Monoclinic Sn3TeS3Se2 from first principles

Sn3TeS3Se2 was modelled from Pt3TeS3Se2 (Cm; itself made from PtSSe by substitution) by replacing Pt by Sn.

Method
The geometry is from r2SCAN+D3(BJ) (our DFT code, 500 eV cutoff) under symmetry constraints. Values from the hybrid HSE06+D3(BJ) (our DFT code) and rVV10 (our DFT code) follow a separate relaxation.

Computing times, on virtual CPUs of a shared AMD EPYC server
Method | k-points | One run
r2SCAN+D3(BJ) (our DFT code) | 9×9×4 | 4 min on 1 CPU
rVV10 (our DFT code) | 9×9×4 | 2.5 min on 1 CPU
r2SCAN-L (VASP) | 9×9×4 | not given
TPSS (VASP) | 9×9×4 | not given
HSE06+D3(BJ) (our DFT code) | 9×9×4 | 86 s on 12 CPUs
One run is the wall time to compute the 9-atom cell from scratch, at fixed geometry with those k-points, plus any analysis of its bands, orbitals and charges, which differs between methods.

Spin-orbit coupling is left out of the properties listed below, though the crystal holds Te. The formation energy's elemental references include the S8 molecule. HSE06+D3(BJ) (our DFT code): In tests on layered crystals, this functional made a layer's own lattice about 1% too small, and put the layers about 3% too close. The density of states is a broadened average over interpolated bands, and can be 20% or more from the value at the Fermi level itself.

Structure
The crystal is monoclinic (Cm). Its primitive cell in extended XYZ format, in Å:
9
Lattice="7.0039 -1.8998 -0.3175 7.0039 1.8998 -0.3175 -2.0367 0 8.8098" pbc="T T T"
S 3.115 0 8.303
S 8.451 0 5.183
S -0.189 0 2.644
Se -0.759 0 8.011
Se 4.616 0 4.923
Te 10.172 0 1.649
Sn 10.807 0 6.316
Sn 2.14 0 3.845
Sn 7.495 0 0.635

Properties
Property | r2SCAN+D3(BJ) | HSE06+D3(BJ) | rVV10
Band gap (eV) | 0.27 | 0.57 | 0.00
Formation energy (eV/atom) | −0.429 | −0.442 | −0.323
Volume per atom (Å³) | 25.78 | 24.13 | 26.38
Bulk modulus (GPa) | n/a | n/a | 34
Density of states at E_F (states/eV per atom) | n/a | n/a | 0.15
Shear modulus (GPa) | n/a | n/a | 14

The r2SCAN+D3(BJ) gap is so narrow that the bands may be crossed or inverted.

Stability
At 0 K, r2SCAN+D3(BJ) finds no imaginary vibration at the zone centre.